Relaxed structures: Zn5S3SeTe

Films of Zn5S3SeTe with (100) faces were cut to different thicknesses. Each has the bulk's composition, and bare surfaces. Indices refer to the conventional cell of the ordered crystal (Imm2). On the tetragonal axes of the simpler crystal in which S and Se aren't told apart, (100) is of the type {100}. The in-plane lattice was held at the bulk's, and all atoms relaxed.

The (100) surface of Zn5S3SeTe (Imm2), 4.0 Å film, relaxed in PBE (VASP):
20
Lattice="4.0064 0 0 0 28.1325 0 0 0 15.0031" pbc="T T F"
Te 0 12.403 4.686
Se 0 6.643 5.703
Zn 2.003 11.309 5.876
Zn 0 14.27 6.483
S 0 18.376 6.536
Zn 2.003 5.792 6.757
Zn 0 8.718 6.909
Zn 2.003 17.261 6.851
S 2.003 15.053 7.35
S 2.003 9.738 7.498
S 0 23.804 7.505
S 0 0.987 7.654
Zn 2.003 22.785 8.094
Zn 0 3.195 8.152
Zn 0 19.859 8.246
Zn 2.003 0.204 8.52
S 2.003 4.31 8.467
Zn 0 25.375 9.127
Se 2.003 20.709 9.3
Te 2.003 26.469 10.317

The (100) surface of Zn5S3SeTe (Imm2), 6.0 Å film, relaxed in PBE (VASP):
30
Lattice="4.0064 0 0 0 28.1325 0 0 0 17.0062" pbc="T T F"
Te 0 12.662 6.144
Se 0 7.023 6.323
S 0 1.637 6.444
S 0 18.099 6.468
S 0 23.722 6.465
Zn 2.003 0.558 6.84
Zn 2.003 5.839 6.923
Zn 2.003 11.287 6.926
Zn 2.003 17.054 6.942
Zn 2.003 22.662 6.901
Zn 0 2.799 8.503
S 2.003 4.138 8.503
Zn 0 8.24 8.503
S 2.003 9.597 8.503
Zn 0 13.957 8.503
S 2.003 15.323 8.503
Zn 0 19.309 8.503
Se 2.003 20.806 8.503
Zn 0 24.921 8.503
Te 2.003 26.649 8.503
Zn 2.003 5.839 10.083
Zn 2.003 11.287 10.08
Zn 2.003 17.054 10.064
Zn 2.003 22.662 10.106
Zn 2.003 0.558 10.166
S 0 18.099 10.538
S 0 23.722 10.541
S 0 1.637 10.563
Se 0 7.023 10.683
Te 0 12.662 10.862

The (100) surface of Zn5S3SeTe (Imm2), 8.0 Å film, relaxed in PBE (VASP):
40
Lattice="4.0064 0 0 0 28.1325 0 0 0 19.0093" pbc="T T F"
S 0 23.727 6.03
S 0 17.929 6.294
S 0 1.895 6.401
Te 0 12.476 6.376
Zn 2.003 22.712 6.567
Zn 2.003 0.798 6.737
Se 0 7.092 6.68
Zn 2.003 16.983 6.96
Zn 2.003 5.933 7.36
Zn 2.003 11.254 7.412
Zn 0 25.048 7.945
Zn 0 19.41 8.086
Se 2.003 20.881 8.161
Te 2.003 26.737 8.151
Zn 0 2.854 8.53
Zn 0 14.038 8.506
S 2.003 15.38 8.624
S 2.003 4.151 8.814
Zn 0 8.32 8.803
S 2.003 9.639 9.042
S 0 23.705 9.967
S 0 18.217 10.196
Zn 2.003 22.387 10.206
S 0 1.314 10.385
Zn 2.003 16.92 10.479
Zn 2.003 28.104 10.504
Se 0 6.815 10.848
Zn 2.003 5.344 10.923
Te 0 12.671 10.858
Zn 2.003 10.982 11.064
Zn 0 19.999 11.649
Zn 0 25.32 11.597
Zn 0 2.917 12.049
Zn 0 14.864 12.272
Se 2.003 21.158 12.33
Zn 0 8.646 12.443
S 2.003 15.961 12.609
Te 2.003 26.542 12.633
S 2.003 3.862 12.716
S 2.003 9.661 12.979
